SnPb4Si (Cm)

This crystal was modelled from SnGe4Si (Cm; itself made from Ge by substitution) by replacing Ge by Pb.

r2SCAN: meta-GGA DFT (VASP), gave the structure
PBEsol: plane-wave DFT (GPAW), relaxed for itself
SevenNet-l3i5: machine-learned potential, relaxed for itself

Computing times, on virtual CPUs of a shared Intel Xeon server
Method | k-points | One run
r2SCAN (VASP) | 9×7×9 | not given
PBEsol (GPAW) | 9×7×9 | 4.7 min on 8 CPUs
HSE06 (VASP) | 5×4×5 | not given
SevenNet-l3i5 | n/a | under 1 s on 1 CPU
One run is the wall time to compute the 6-atom cell from scratch, at fixed geometry with those k-points, plus any analysis of its bands, orbitals and charges, which differs between methods.

The density of states is a broadened average over interpolated bands, and can be 20% or more from the value at the Fermi level itself.

Method | Formation energy (eV/atom) | Volume per atom (Å³) | Bulk modulus (GPa) | Density of states within 0.4 eV of E_F (states/eV per atom)
r2SCAN | 0.231 | 36.55 | n/a | 0.22
PBEsol | 0.297 | 35.68 | n/a | 0.24
SevenNet-l3i5 | 0.268 | 38.40 | 32 | n/a

It has no band gap in r2SCAN.

At 0 K, SevenNet-l3i5 finds no imaginary vibration in a supercell of 12 atoms. In r2SCAN it is unstable against its elements.

{"space_group": "Cm (No. 8)", "abc_angstrom": [15.6, 4.643, 6.707], "angles": [90, 115.45, 90], "sites": [["Si", "2a", 0.9963, 0, 0.9998], ["Pb", "2a", 0.154, 0, 0.3842], ["Pb", "2a", 0.6685, 0, 0.677], ["Pb", "2a", 0.3348, 0, 0.329], ["Pb", "2a", 0.4993, 0, 0.7812], ["Sn", "2a", 0.8471, 0, 0.0787]]}